Tetragonal Sr2HfS4 from first principles

Sr2HfS4 was built from Ba2HfS4 (I4/mmm) by replacing Ba by Sr.

We optimised the atoms and lattice with plane-wave HSE06 in VASP, keeping the symmetry. For comparison we relaxed it with r2SCAN (VASP) and the machine-learned potential PET-OMat-S.

Computing times, on virtual CPUs of a shared AMD EPYC server
Method | k-points | One run
HSE06 (VASP) | 3×3×3 | 5.9 min on 6 CPUs
r2SCAN (VASP) | 5×5×5 | 3.5 min on 1 CPU
r2SCAN+rVV10 (VASP) | 5×5×5 | 3.9 min on 1 CPU
r2SCANh (VASP) | 3×3×3 | 3.2 min on 4 CPUs
PET-OMat-S | n/a | under 1 s on 1 CPU
One run is the wall time to compute the 7-atom cell from scratch, at fixed geometry with those k-points, plus any analysis of its bands, orbitals and charges, which differs between methods. Semilocal runs correct the energies, forces and stresses of HSE06 (VASP) for a coarse k-mesh, and a single run's time leaves them out.

A machine-learned potential finds that this structure, once disturbed, distorts and gains at least 49 meV per atom. The formation energy's elemental references include the S8 molecule. Optical values are for the mean permittivity over polarisations, from direct transitions, broadened by 0.1 eV or more, and lack excitons, local fields and phonons. They have a k-mesh of their own (8×8×8), which can leave them a few per cent off. For HSE06 they come from its own bands, often on a coarser mesh. The onset of absorption is not the band gap. In tests on known crystals, it was typically 23% too low in PBEsol and 8% too low in r2SCAN, but 9% too high with the hybrid HSE06. In tests on transparent crystals, the index at 589 nm was typically 11% too high in PBEsol and 6% too high in r2SCAN, and 3 or 4% off with the hybrid HSE06. The HSE06 k-mesh is coarse, which can put its gap about 0.05 eV off.

Property | HSE06 | r2SCAN | PET-OMat-S
Band gap (eV) | 1.35 | 0.92 | n/a
Formation energy (eV/atom) | −1.985 | −2.122 | −1.833
Volume per atom (Å³) | 25.69 | 25.79 | 26.06
Onset of strong absorption (10 per μm), in eV | 2.97 | 2.48 | n/a
Reflectance at 589 nm (%) | 20.6 | 24.5 | n/a
Refractive index at 589 nm | 2.66 | 2.95 | n/a

In HSE06 the gap is indirect; the conduction edge is mainly Hf d. Local-orbital PBEsol in the program SIESTA disagrees on the band gap, giving 0.33 eV. PBEsol in the program VASP disagrees on the band gap, giving 0.42 eV.

At 0 K, PBEsol in the program VASP finds it unstable, with imaginary vibration at the zone centre (down to 67i cm⁻¹).

data_Sr2HfS4
_symmetry_space_group_name_H-M 'I4/mmm'
_symmetry_Int_Tables_number 139
_cell_length_a 4.885
_cell_length_b 4.885
_cell_length_c 15.067
_cell_angle_alpha 90
_cell_angle_beta 90
_cell_angle_gamma 90
loop_
_atom_site_label
_atom_site_fract_x
_atom_site_fract_y
_atom_site_fract_z
S1 0 0.5 0
S2 0 0 0.1676
Sr1 0 0 0.3586
Hf1 0 0 0

Hf has 6 S at 2.44 to 2.53 Å.